Crystal record: Hf2VS6 (R-3)

The starting structure is that of HfS2 (P-3m1), with 1/3 of the Hf replaced by V in one ordered arrangement.

The geometry is from rev-vdW-DF2 (VASP, 500 eV cutoff) under symmetry constraints.

Computing times, on virtual CPUs of a shared Intel Xeon server
Method | k-points | One run
rev-vdW-DF2 (VASP) | 7×7×7 | not given
r2SCAN+D3(BJ) (VASP) | 7×7×7 | not given
rMGGAC (VASP) | 7×7×7 | not given
HSE06+D3(BJ) (VASP) | 4×4×4 | not given
PBEsol+DMFT (w2dynamics) | 8×8×8 | 12 min on 8 CPUs
One run is the wall time to compute the 9-atom cell from scratch, at fixed geometry with those k-points, plus any analysis of its bands, orbitals and charges, which differs between methods. DMFT's k-points and times are for primitive cells, which can have fewer atoms, and one run covers its bands and all the iterations of its loop.

The formation energy's elemental references include the S8 molecule. The density of states is a broadened average over interpolated bands, and can be 20% or more from the value at the Fermi level itself. The spins were started parallel, and another order may lie lower.

Formation energy (eV/atom): rev-vdW-DF2 gives −1.431
Spin moment per atom (μB): rev-vdW-DF2 gives 0.11
Volume per atom (Å³): rev-vdW-DF2 gives 20.26
Density of states at E_F (states/eV per atom): rev-vdW-DF2 gives 0.50

It has no band gap in rev-vdW-DF2, and the states at the Fermi level are mainly V d. Dynamical mean-field theory (PBEsol+DMFT in w2dynamics; U = 4.9 eV and J = 0.64 eV on V d; a static U of 3 eV on S p) describes the paramagnet at 600 K. Such results depend on U and J, and some true Mott insulators stay metals. The paramagnet is a metal whose quasiparticles are damped, so its mass enhancement is rough. It has a mass enhancement of 1.9 and unscreened d moments of up to 1.0 μB.

The crystal is trigonal (R-3). Its primitive cell in extended XYZ format, in Å:
9
Lattice="-3.0315 -1.7502 -5.7282 0 3.5005 -5.7282 3.0315 -1.7502 -5.7282" pbc="T T T"
S -0.96 1.83 -7.176
S -2.065 0.083 -10.009
S 2.065 -0.083 -7.176
S 0.96 -1.83 -10.009
S -1.105 -1.746 -7.176
S 1.105 1.746 -10.009
V 0 0 0
Hf 0 0 -11.462
Hf 0 0 -5.723